Relaxed structures: PdCuAl2

Films of PdCuAl2 with (110) faces were cut to different thicknesses. Each has the bulk's composition, and bare surfaces. The in-plane lattice was held at the bulk's, and all atoms relaxed.

The (110) surface of PdCuAl2 (Fm-3m), 6.4 Å film, relaxed in r2SCAN:
12
Lattice="4.2526 0 0 0 6.0141 0 0 0 17.2446" pbc="T T F"
Al 0 1.507 6.463
Al 0 4.507 6.463
Cu 2.126 0 6.566
Pd 2.126 3.007 6.556
Pd 0 0 8.622
Al 2.126 1.517 8.622
Cu 0 3.007 8.622
Al 2.126 4.497 8.622
Cu 2.126 0 10.679
Pd 2.126 3.007 10.689
Al 0 1.507 10.782
Al 0 4.507 10.782

The (110) surface of PdCuAl2 (Fm-3m), 6.4 Å film, relaxed in PBEsol:
12
Lattice="4.2437 0 0 0 6.0015 0 0 0 17.2446" pbc="T T F"
Al 0 1.503 6.454
Al 0 4.498 6.454
Cu 2.122 0 6.568
Pd 2.122 3.001 6.56
Pd 0 0 8.622
Al 2.122 1.513 8.622
Cu 0 3.001 8.622
Al 2.122 4.488 8.622
Cu 2.122 0 10.677
Pd 2.122 3.001 10.685
Al 0 1.503 10.791
Al 0 4.498 10.791

The (110) surface of PdCuAl2 (Fm-3m), 8.5 Å film, relaxed in r2SCAN:
16
Lattice="4.2526 0 0 0 6.0141 0 0 0 19.3668" pbc="T T F"
Al 0 1.487 6.449
Al 0 4.527 6.449
Cu 2.126 0 6.521
Pd 2.126 3.007 6.559
Al 2.126 1.491 8.58
Cu 0 3.007 8.631
Al 2.126 4.523 8.58
Pd 0 0 8.701
Cu 2.126 0 10.736
Pd 2.126 3.007 10.666
Al 0 1.516 10.787
Al 0 4.498 10.787
Pd 0 0 12.808
Cu 0 3.007 12.846
Al 2.126 1.52 12.918
Al 2.126 4.494 12.918

The (110) surface of PdCuAl2 (Fm-3m), 8.5 Å film, relaxed in PBEsol:
16
Lattice="4.2437 0 0 0 6.0015 0 0 0 19.3668" pbc="T T F"
Al 0 1.491 6.433
Al 0 4.511 6.433
Cu 2.122 0 6.542
Pd 2.122 3.001 6.571
Al 2.122 1.491 8.594
Cu 0 3.001 8.625
Al 2.122 4.51 8.594
Pd 0 0 8.678
Cu 2.122 0 10.742
Pd 2.122 3.001 10.688
Al 0 1.509 10.772
Al 0 4.492 10.772
Pd 0 0 12.795
Cu 0 3.001 12.825
Al 2.122 1.51 12.934
Al 2.122 4.492 12.934

The (110) surface of PdCuAl2 (Fm-3m), 10.6 Å film, relaxed in r2SCAN:
20
Lattice="4.2526 0 0 0 6.0141 0 0 0 21.4891" pbc="T T F"
Al 0 1.481 6.442
Al 0 4.534 6.442
Cu 2.126 0 6.514
Pd 2.126 3.007 6.552
Al 2.126 1.502 8.575
Cu 0 3.007 8.62
Al 2.126 4.512 8.575
Pd 0 0 8.715
Cu 2.126 0 10.745
Al 0 1.534 10.745
Pd 2.126 3.007 10.745
Al 0 4.48 10.745
Pd 0 0 12.774
Al 2.126 1.502 12.914
Cu 0 3.007 12.869
Al 2.126 4.512 12.914
Pd 2.126 3.007 14.937
Cu 2.126 0 14.975
Al 0 1.481 15.047
Al 0 4.534 15.047

The (110) surface of PdCuAl2 (Fm-3m), 10.6 Å film, relaxed in PBEsol:
20
Lattice="4.2437 0 0 0 6.0015 0 0 0 21.4891" pbc="T T F"
Al 0 1.482 6.436
Al 0 4.52 6.436
Cu 2.122 0 6.531
Pd 2.122 3.001 6.569
Al 2.122 1.498 8.586
Cu 0 3.001 8.62
Al 2.122 4.504 8.586
Pd 0 0 8.706
Cu 2.122 0 10.745
Al 0 1.526 10.745
Pd 2.122 3.001 10.745
Al 0 4.475 10.745
Pd 0 0 12.783
Al 2.122 1.498 12.903
Cu 0 3.001 12.869
Al 2.122 4.504 12.903
Pd 2.122 3.001 14.92
Cu 2.122 0 14.958
Al 0 1.482 15.054
Al 0 4.52 15.054

The (110) surface of PdCuAl2 (Fm-3m), 12.7 Å film, relaxed in r2SCAN:
24
Lattice="4.2526 0 0 0 6.0141 0 0 0 23.6114" pbc="T T F"
Al 0 1.484 6.429
Al 0 4.53 6.429
Cu 2.126 0 6.52
Pd 2.126 3.007 6.552
Al 2.126 1.504 8.575
Cu 0 3.007 8.619
Al 2.126 4.51 8.575
Pd 0 0 8.695
Cu 2.126 0 10.737
Al 0 1.513 10.746
Pd 2.126 3.007 10.744
Al 0 4.501 10.746
Pd 0 0 12.868
Al 2.126 1.494 12.866
Cu 0 3.007 12.875
Al 2.126 4.52 12.866
Pd 2.126 3.007 14.916
Cu 2.126 0 14.992
Al 0 1.503 15.037
Al 0 4.512 15.037
Pd 0 0 17.059
Cu 0 3.007 17.091
Al 2.126 1.523 17.182
Al 2.126 4.491 17.182

The (110) surface of PdCuAl2 (Fm-3m), 12.7 Å film, relaxed in PBEsol:
24
Lattice="4.2437 0 0 0 6.0015 0 0 0 23.6114" pbc="T T F"
Al 0 1.483 6.424
Al 0 4.518 6.424
Cu 2.122 0 6.536
Pd 2.122 3.001 6.569
Al 2.122 1.501 8.588
Cu 0 3.001 8.617
Al 2.122 4.5 8.588
Pd 0 0 8.693
Cu 2.122 0 10.742
Al 0 1.51 10.742
Al 0 4.491 10.742
Pd 2.122 3.001 10.754
Pd 0 0 12.858
Al 2.122 1.491 12.869
Cu 0 3.001 12.869
Al 2.122 4.511 12.869
Pd 2.122 3.001 14.918
Cu 2.122 0 14.994
Al 0 1.5 15.024
Al 0 4.502 15.024
Pd 0 0 17.042
Cu 0 3.001 17.076
Al 2.122 1.518 17.187
Al 2.122 4.484 17.187
